Monoclinic InNbP2I2 from first principles

This crystal was built from InNbP2Br2 (P2/m; itself made from HfSe2 by substitution) by replacing Br by I.

We optimised the atoms and lattice with plane-wave PBE+D3(BJ) in VASP, keeping the symmetry.

Computing times, on virtual CPUs of a shared server
Method | k-points | One run
PBE+D3(BJ) (VASP) | 6×10×5 | 3.3 min on 1 CPU
r2SCAN+rVV10 (VASP) | 6×10×5 | 5.9 min on 2 CPUs
One run is the wall time to compute the 6-atom cell from scratch, at fixed geometry with those k-points, plus any analysis of its bands, orbitals and charges, which differs between methods.

A machine-learned potential finds that this structure, once disturbed, distorts and gains at least 31 meV per atom. The density of states is a broadened average over interpolated bands, and can be 20% or more from the value at the Fermi level itself. The formation energy's elemental references include the I2 molecule and orthorhombic P.

The crystal is monoclinic (P2/m). Its primitive cell in POSCAR format:
InNbP2I2
1.0
6.0527 0 0.6991
0 3.7519 0
0.7308 0 6.9181
P I Nb In
2 2 1 1
Direct
0.7993 0 0.7315
0.2007 0 0.2685
0.3278 0.5 0.8032
0.6722 0.5 0.1968
0 0 0
0 0.5 0.5

Property | PBE+D3(BJ)
Formation energy (eV/atom) | −0.129
Volume per atom (Å³) | 25.86
Density of states at E_F (states/eV per atom) | 0.53

It has no band gap in PBE+D3(BJ), and the states at the Fermi level are mainly Nb d and P p. Local-orbital vdW-DF-C09 in the program SIESTA disagrees on the formation energy, giving −0.252 eV/atom.